Relaxed structures: TaWCSi

One point defect at a time was put into strained TaWCSi: W-on-Si antisite; Ta vacancy (16-fold site). The perfect cell has 24 atoms. Its lattice was held, and the atoms relaxed.

TaWCSi (P-1), under +1.2% of biaxial strain in the (001) plane (on the ordered crystal's own axes), relaxed in PBEsol (VASP):
{"group": "P-1", "cell": {"a": 3.124, "b": 5.845, "c": 6.256, "alpha": 72.65, "beta": 90.0, "gamma": 74.5}, "sites": [["C", "2i", 0.1094, 0.781, 0.8792], ["Si", "2i", 0.335, 0.3292, 0.6008], ["Ta", "1b", 0, 0, 0.5], ["Ta", "1d", 0.5, 0, 0], ["W", "2i", 0.2746, 0.4502, 0.1844]]}

A neutral W-on-Si antisite in TaWCSi (P-1), under +1.2% of biaxial strain in the (001) plane (on the ordered crystal's own axes), 24-atom cell, relaxed in PBEsol (VASP):
24
Lattice="-3.1241 -1.951 -5.9442 1.5621 3.6813 -5.9586 4.6862 -5.6323 0.0144" pbc="T T T"
W 1.44 -1.214 -10.583
Si 0.081 0.747 -9.475
Ta 3.141 -2.894 -8.879
W -0.781 -1.257 -8.255
Si 1.719 -0.894 -8.154
C -0.093 -3.091 -7.184
W 1.422 -4.734 -6.98
W -0.056 0.904 -6.982
C 3.062 -3.369 -6.657
C 1.557 2.254 -6.623
Ta 4.687 -1.915 -6.024
Ta 1.424 -1.988 -5.927
Ta -1.655 -1.917 -5.803
C 3.069 -0.577 -5.422
C 1.548 -6.048 -5.199
C -0.086 -0.392 -5.163
W 1.593 0.844 -4.884
W 3.077 -4.548 -4.804
Si 1.106 -2.971 -3.581
Si 5.062 -3.301 -3.377
Ta 3.151 -1.569 -3.446
Ta -0.065 -0.789 -2.86
Si 3.013 -4.382 -2.359
W 1.636 -2.748 -1.068

A neutral Ta vacancy (16-fold site) in TaWCSi (P-1), under +1.2% of biaxial strain in the (001) plane (on the ordered crystal's own axes), 24-atom cell, relaxed in PBEsol (VASP):
{"group": "P-1", "cell": {"a": 6.993, "b": 7.176, "c": 7.327, "alpha": 75.12, "beta": 85.82, "gamma": 62.26}, "sites": [["C", "2i", 0.149, 0.2383, 0.4799], ["C", "2i", 0.1936, 0.4234, 0.849], ["C", "2i", 0.475, 0.8965, 0.8181], ["Si", "2i", 0.0528, 0.0546, 0.1309], ["Si", "2i", 0.2547, 0.6502, 0.201], ["Si", "2i", 0.3994, 0.7022, 0.4731], ["Ta", "1f", 0.5, 0, 0.5], ["Ta", "2i", 0.1711, 0.3438, 0.1725], ["Ta", "2i", 0.3436, 0.6524, 0.8423], ["W", "2i", 0.156, 0.1624, 0.7781], ["W", "2i", 0.1765, 0.5115, 0.5458], ["W", "2i", 0.4772, 0.8385, 0.1244]]}
